Relaxed structures: MgCd3Zn2O6

The amount of Cu in MgCd3Zn2O6 was varied, by putting it in place of one Zn atom (site 2 of 2) in cells of 36 and 24 atoms. In each cell the atoms and the lattice relaxed.

Cu substituting for Zn (site 2 of 2) in MgCd3Zn2O6 (P3m1), 16.7% Cu, spin-polarized, relaxed in r2SCAN (VASP):
{"group": "P31m", "cell": {"a": 5.92, "c": 16.672}, "sites": [["Cd", "1a", 0, 0, 0.838], ["Cd", "2b", "1/3", "2/3", 0.8339], ["Cd", "3c", 0, 0.33, 0.6499], ["Cd", "3c", 0, 0.3357, 0.0206], ["Cu", "1a", 0, 0, 0.48], ["Mg", "3c", 0, 0.3349, 0.3333], ["O", "1a", 0, 0, 0.3044], ["O", "1a", 0, 0, 0.5921], ["O", "1a", 0, 0, 0.9691], ["O", "2b", "1/3", "2/3", 0.3028], ["O", "2b", "1/3", "2/3", 0.6], ["O", "2b", "1/3", "2/3", 0.9659], ["O", "3c", 0, 0.3298, 0.7813], ["O", "3c", 0, 0.3328, 0.1542], ["O", "3c", 0, 0.3391, 0.4507], ["Zn", "1a", 0, 0, 0.1862], ["Zn", "2b", "1/3", "2/3", 0.1856], ["Zn", "2b", "1/3", "2/3", 0.4828]]}

Cu substituting for Zn (site 2 of 2) in MgCd3Zn2O6 (P3m1), 16.7% Cu, spin-polarized, relaxed in PBEsol (VASP):
{"group": "P31m", "cell": {"a": 5.903, "c": 16.645}, "sites": [["Cd", "1a", 0, 0, 0.8382], ["Cd", "2b", "1/3", "2/3", 0.8343], ["Cd", "3c", 0, 0.3293, 0.6508], ["Cd", "3c", 0, 0.3356, 0.0204], ["Cu", "1a", 0, 0, 0.4789], ["Mg", "3c", 0, 0.3342, 0.3326], ["O", "1a", 0, 0, 0.3036], ["O", "1a", 0, 0, 0.5924], ["O", "1a", 0, 0, 0.9688], ["O", "2b", "1/3", "2/3", 0.3026], ["O", "2b", "1/3", "2/3", 0.6004], ["O", "2b", "1/3", "2/3", 0.9658], ["O", "3c", 0, 0.33, 0.7815], ["O", "3c", 0, 0.333, 0.1539], ["O", "3c", 0, 0.3374, 0.4512], ["Zn", "1a", 0, 0, 0.1853], ["Zn", "2b", "1/3", "2/3", 0.185], ["Zn", "2b", "1/3", "2/3", 0.4834]]}

Cu substituting for Zn (site 2 of 2) in MgCd3Zn2O6 (P3m1), 25% Cu, spin-polarized, relaxed in r2SCAN (VASP):
24
Lattice="3.4383 0 0 -1.7192 -2.9777 0 0 0 -32.8689" pbc="T T T"
Cd 1.719 -0.993 -32.62
O 1.719 -0.993 -30.393
Zn 0 -1.985 -29.872
O 0 -1.985 -27.917
Mg 1.719 -0.993 -27.425
O 1.719 -0.993 -25.465
Zn 0 -1.985 -24.924
O 0 -1.985 -22.973
Cd 1.719 -0.993 -22.125
O 1.719 -0.993 -19.918
Cd 0 -1.985 -19.06
O 0 -1.985 -16.843
Cd 1.719 -0.993 -16
O 1.719 -0.993 -13.725
Zn 0 -1.985 -13.305
O 0 -1.985 -11.316
Mg 1.719 -0.993 -10.941
O 1.719 -0.993 -8.978
Cu 0 -1.985 -8.643
O 0 -1.985 -6.759
Cd 1.719 -0.993 -5.906
O 1.719 -0.993 -3.725
Cd 0 -1.985 -2.826
O 0 -1.985 -0.635

Cu substituting for Zn (site 2 of 2) in MgCd3Zn2O6 (P3m1), 25% Cu, spin-polarized, relaxed in PBEsol (VASP):
24
Lattice="3.4022 0 0 -1.7011 -2.9464 0 0 0 -33.3338" pbc="T T T"
Cd 1.701 -0.982 -33.028
O 1.701 -0.982 -30.815
Zn 0 -1.964 -30.278
O 0 -1.964 -28.321
Mg 1.701 -0.982 -27.807
O 1.701 -0.982 -25.839
Zn 0 -1.964 -25.28
O 0 -1.964 -23.332
Cd 1.701 -0.982 -22.449
O 1.701 -0.982 -20.261
Cd 0 -1.964 -19.369
O 0 -1.964 -17.177
Cd 1.701 -0.982 -16.289
O 1.701 -0.982 -14.06
Zn 0 -1.964 -13.55
O 0 -1.964 -11.581
Mg 1.701 -0.982 -11.092
O 1.701 -0.982 -9.102
Cu 0 -1.964 -8.674
O 0 -1.964 -6.746
Cd 1.701 -0.982 -5.863
O 1.701 -0.982 -3.692
Cd 0 -1.964 -2.778
O 0 -1.964 -0.601
